Crystal record: PdFeTe2Se2 (P2/m)

PdFeTe2Se2 was built from PdNiTe2Se2 (P2/m; itself made from PdTe2 by substitution) by replacing Ni by Fe.

Method
VASP relaxed the cell in PBEsol, with PBE PAW potentials (Fe, Se, Pd, Te), a 500 eV cutoff, Gaussian smearing of 0.1 eV. That geometry also served for r2SCAN (VASP). A copy was also relaxed with the machine-learned potential PET-OMat-S.

Computing times, on virtual CPUs of a shared server
Method | k-points | One run
PBEsol (VASP) | 7×9×5 | 4.7 min on 2 CPUs
r2SCAN (VASP) | 7×9×5 | 13 min on 6 CPUs
PET-OMat-S | n/a | under 1 s on 1 CPU
One run is the wall time to compute the 6-atom cell from scratch, at fixed geometry with those k-points, plus any analysis of its bands, orbitals and charges, which differs between methods.

A machine-learned potential finds that this structure, once disturbed, distorts and gains at least 8 meV per atom. The density of states is a broadened average over interpolated bands, and can be 20% or more from the value at the Fermi level itself. Bulk PdFeTe2Se2 was computed with parallel spins. At its relaxed geometry under PBEsol, the lower of two antiparallel starts ends within 15 meV per magnetic atom, so the true order is left open.

Structure
The crystal is monoclinic (P2/m). Its primitive cell in extended XYZ format, in Å:
6
Lattice="5.308 0 0.0012 0 3.5111 0 0.0052 0 6.7152" pbc="T T T"
Fe 0 0 0
Se 1.157 1.756 1.096
Se 4.156 1.756 5.621
Pd 0.003 1.756 3.358
Te 3.788 0 2.016
Te 1.525 0 4.7

Properties
Formation energy (eV/atom): PBEsol gives −0.265, PET-OMat-S gives −0.233
Spin moment per atom (μB): PBEsol gives 0.14, r2SCAN gives 0.20
Volume per atom (Å³): PBEsol gives 20.86, PET-OMat-S gives 22.58
Bulk modulus (GPa): PET-OMat-S gives 34
Density of states at E_F (states/eV per atom): PBEsol gives 0.70, r2SCAN gives 0.39

It has no band gap in PBEsol, and the states at the Fermi level are mainly Fe d.

Stability
At 0 K, PET-OMat-S finds no imaginary vibration in a supercell of 12 atoms.